Relaxed structures: Sb2Se3

One point defect at a time was put into Sb2Se3: Se vacancy (3-fold site); Sb vacancy; Se interstitial. The perfect cell has 35 atoms. Its lattice was held, and the atoms relaxed.

A neutral Se interstitial in Sb2Se3 (R-3m), 35-atom cell, relaxed in PBE+D3(BJ) (VASP):
36
Lattice="8.0478 -6.9696 0 -2.0119 -10.4543 0 6.0358 -1.1616 -9.3496" pbc="T T T"
Se 12.185 -11.671 -9.283
Se 6.015 -8.188 -9.325
Se 9.962 -8.211 -9.28
Se 13.791 -8.156 -9.293
Sb 5.903 -12.735 -7.595
Sb 10.003 -12.725 -7.623
Sb 6.095 -5.816 -7.564
Sb 3.96 -9.295 -7.536
Sb 10.016 -5.893 -7.515
Sb 7.991 -9.319 -7.439
Sb 11.993 -9.322 -7.386
Se 7.895 -13.851 -6.192
Se 4.072 -6.873 -6.143
Se 5.926 -10.522 -5.955
Se 1.957 -10.451 -5.906
Se 9.961 -10.533 -5.887
Se 8.052 -7.008 -5.897
Se 6.054 -3.506 -5.949
Se 8.79 -14.938 -3.633
Se 3.132 -8.009 -3.642
Se 3.951 -4.572 -3.459
Se 4.066 -11.657 -3.411
Se 7.994 -11.552 -3.407
Se 6.09 -8.187 -3.383
Se 10.003 -8.151 -3.447
Se 5.826 -15.175 -3.349
Sb 1.983 -12.779 -1.921
Sb 8.078 -9.341 -1.871
Sb 1.952 -5.84 -1.918
Sb 6 -12.849 -1.828
Sb 5.852 -5.853 -1.823
Sb 4.167 -9.46 -1.705
Sb -0.267 -9.449 -1.702
Se 1.95 -10.41 -0.062
Se 2.065 -3.586 -0.139
Se 3.967 -13.947 -0.032
